Computed properties of IrCuIn2 (P4/mmm)

IrCuIn2 was derived from IrCuAl2 (P4/mmm; itself made from AlCu by substitution) by replacing Al by In.

Method
We optimised the atoms and lattice with plane-wave r2SCAN in our DFT code, keeping the symmetry. For comparison we relaxed it with PBEsol (our DFT code).

Computing times, on virtual CPUs of a shared Intel Xeon (Granite Rapids) server
Method | k-points | One run
r2SCAN (our DFT code) | 12×12×6 | 79 s on 1 CPU
r2SCAN (VASP) | 12×12×6 | not given
PBEsol (our DFT code) | 12×12×6 | 63 s on 1 CPU
r2SCAN+SOC (our DFT code) | 12×12×6 | 1.8 min on 4 CPUs
One run is the wall time to compute the 4-atom cell from scratch, at fixed geometry with those k-points, plus any analysis of its bands, orbitals and charges, which differs between methods.

A machine-learned potential finds that this structure, once disturbed, distorts and gains at least 20 meV per atom. The plasma energy is the unscreened one, from the bands' slopes on the Fermi surface, which was sampled on a fine grid of its own, and not on the k-mesh. It is not the plasmon's energy, which is shifted by transitions between bands. Among metals that have been measured, Drude fits to optical data mostly come within 10% of such values for simple and noble metals. They are up to about 40% lower for transition metals and their compounds, and lower still for strongly correlated ones. The mean over directions is a root mean square. Spin-orbit coupling can matter with Ir: in tests on metals with 5d elements, it lowered the plasma energy by 5% typically and 17% at most. The product ρλ of resistivity and mean free path follows from the Fermi surface alone, which was sampled on a fine grid of its own, and not on the k-mesh. It assumes one mean free path λ for all electrons, and gives neither ρ nor λ by itself. The smaller it is, the less resistivity a thin film's or wire's surfaces add. As a guide to real films it is rough: among metals that have been measured, fits to resistivity against thickness match it for some, and are larger for most, at times tenfold. The mean over directions is a harmonic one. Spin-orbit coupling can matter with Ir: in tests on W and Pt, it raised ρλ by 10 to 25%.

Properties
Property | r2SCAN | PBEsol
Formation energy (eV/atom) | −0.008 | 0.041
Volume per atom (Å³) | 16.79 | 16.54
Drude plasma energy (mean over directions), in eV | 4.84 | 4.76
Resistivity times mean free path, ρλ (mean over directions), in 10⁻¹⁶ Ω m² | 12.9 | 12.7

It has no band gap in r2SCAN.

Stability
At 0 K, PBEsol finds it unstable against strain.

Structure
The crystal is tetragonal (P4/mmm). Its primitive cell in extended XYZ format, in Å:
4
Lattice="3.3625 0 0 0 3.3625 0 0 0 5.9401" pbc="T T T"
In 0 0 4.471
In 0 0 1.469
Cu 1.681 1.681 0
Ir 1.681 1.681 2.97